Relaxed structures: FeV2O4

In FeV2O4, one V atom in 8 was replaced by Ti, Mn or Cd. All runs used one cell of 28 atoms, in which the atoms and the lattice relaxed.

FeV2O4 (Fd-3m), spin-polarized, relaxed in PBEsol:
{"group": "Fd-3m", "origin": 2, "cell": {"a": 8.29}, "sites": [["Fe", "8a", 0.125, 0.125, 0.125], ["O", "32e", 0.0086, 0.0086, 0.7414], ["V", "16d", 0, 0, 0.5]]}

Ti substituting for V in FeV2O4 (Fd-3m), 1 in 8, spin-polarized, relaxed in PBEsol:
{"group": "P2/m", "cell": {"a": 5.866, "b": 5.857, "c": 8.329, "beta": 90.35}, "sites": [["Fe", "2m", 0.2445, 0, 0.6229], ["Fe", "2n", 0.2474, 0.5, 0.8719], ["O", "2m", 0.0188, 0, 0.2405], ["O", "2m", 0.4876, 0, 0.2418], ["O", "2n", 0.0204, 0.5, 0.2602], ["O", "2n", 0.4844, 0.5, 0.2588], ["O", "4o", 0.2499, 0.2671, 0.4898], ["O", "4o", 0.2502, 0.2342, 0.0073], ["Ti", "1d", 0.5, 0, 0], ["V", "1a", 0, 0, 0], ["V", "1f", 0, 0.5, 0.5], ["V", "1h", 0.5, 0.5, 0.5], ["V", "4o", 0.253, 0.2493, 0.2487]]}

Ti substituting for V in FeV2O4 (Fd-3m), 1 in 8, spin-polarized, relaxed in r2SCAN:
{"group": "P2/m", "cell": {"a": 5.909, "b": 5.907, "c": 8.475, "beta": 90.23}, "sites": [["Fe", "2m", 0.2448, 0, 0.8772], ["Fe", "2n", 0.2463, 0.5, 0.6292], ["O", "2m", 0.0159, 0, 0.2593], ["O", "2m", 0.4943, 0, 0.2618], ["O", "2n", 0.0195, 0.5, 0.2424], ["O", "2n", 0.4878, 0.5, 0.2417], ["O", "4o", 0.2493, 0.2631, 0.0105], ["O", "4o", 0.255, 0.2342, 0.4948], ["Ti", "1g", 0.5, 0, 0.5], ["V", "1b", 0, 0.5, 0], ["V", "1c", 0, 0, 0.5], ["V", "1e", 0.5, 0.5, 0], ["V", "4o", 0.2538, 0.2487, 0.2519]]}

Mn substituting for V in FeV2O4 (Fd-3m), 1 in 8, spin-polarized, relaxed in PBEsol:
{"group": "P2/m", "cell": {"a": 5.898, "b": 5.836, "c": 8.311, "beta": 90.74}, "sites": [["Fe", "2m", 0.2572, 0, 0.625], ["Fe", "2n", 0.2506, 0.5, 0.8786], ["Mn", "1d", 0.5, 0, 0], ["O", "2m", 0.0096, 0, 0.2412], ["O", "2m", 0.4732, 0, 0.2475], ["O", "2n", 0.0108, 0.5, 0.2603], ["O", "2n", 0.4788, 0.5, 0.2575], ["O", "4o", 0.2443, 0.2362, 0.0122], ["O", "4o", 0.2492, 0.2682, 0.4926], ["V", "1a", 0, 0, 0], ["V", "1f", 0, 0.5, 0.5], ["V", "1h", 0.5, 0.5, 0.5], ["V", "4o", 0.2444, 0.2506, 0.2514]]}

Mn substituting for V in FeV2O4 (Fd-3m), 1 in 8, spin-polarized, relaxed in r2SCAN:
{"group": "P2/m", "cell": {"a": 5.938, "b": 5.882, "c": 8.458, "beta": 91.23}, "sites": [["Fe", "2m", 0.2507, 0, 0.6234], ["Fe", "2n", 0.2475, 0.5, 0.8767], ["Mn", "1d", 0.5, 0, 0], ["O", "2m", 0.0113, 0, 0.2404], ["O", "2m", 0.4834, 0, 0.2479], ["O", "2n", 0.0135, 0.5, 0.2597], ["O", "2n", 0.4845, 0.5, 0.2576], ["O", "4o", 0.2449, 0.2399, 0.009], ["O", "4o", 0.2468, 0.2654, 0.4906], ["V", "1a", 0, 0, 0], ["V", "1f", 0, 0.5, 0.5], ["V", "1h", 0.5, 0.5, 0.5], ["V", "4o", 0.2488, 0.2499, 0.2484]]}

Cd substituting for V in FeV2O4 (Fd-3m), 1 in 8, spin-polarized, relaxed in PBEsol:
{"group": "P2/m", "cell": {"a": 5.997, "b": 5.841, "c": 8.338, "beta": 91.89}, "sites": [["Cd", "1d", 0.5, 0, 0], ["Fe", "2m", 0.2563, 0, 0.6253], ["Fe", "2n", 0.2583, 0.5, 0.8752], ["O", "2m", 0.0046, 0, 0.2424], ["O", "2m", 0.4553, 0, 0.2711], ["O", "2n", 0.0043, 0.5, 0.2634], ["O", "2n", 0.4731, 0.5, 0.2583], ["O", "4o", 0.2229, 0.2506, 0.02], ["O", "4o", 0.2474, 0.2724, 0.4963], ["V", "1a", 0, 0, 0], ["V", "1f", 0, 0.5, 0.5], ["V", "1h", 0.5, 0.5, 0.5], ["V", "4o", 0.2373, 0.2524, 0.2553]]}

Cd substituting for V in FeV2O4 (Fd-3m), 1 in 8, spin-polarized, relaxed in r2SCAN:
{"group": "P2/m", "cell": {"a": 6.038, "b": 5.931, "c": 8.405, "beta": 91.37}, "sites": [["Cd", "1d", 0.5, 0, 0], ["Fe", "2m", 0.2516, 0, 0.6218], ["Fe", "2n", 0.2479, 0.5, 0.8749], ["O", "2m", 0.0093, 0, 0.244], ["O", "2m", 0.4686, 0, 0.2696], ["O", "2n", 0.01, 0.5, 0.2627], ["O", "2n", 0.4813, 0.5, 0.2573], ["O", "4o", 0.2271, 0.2506, 0.0146], ["O", "4o", 0.2458, 0.2715, 0.4963], ["V", "1a", 0, 0, 0], ["V", "1f", 0, 0.5, 0.5], ["V", "1h", 0.5, 0.5, 0.5], ["V", "4o", 0.2441, 0.2519, 0.2535]]}
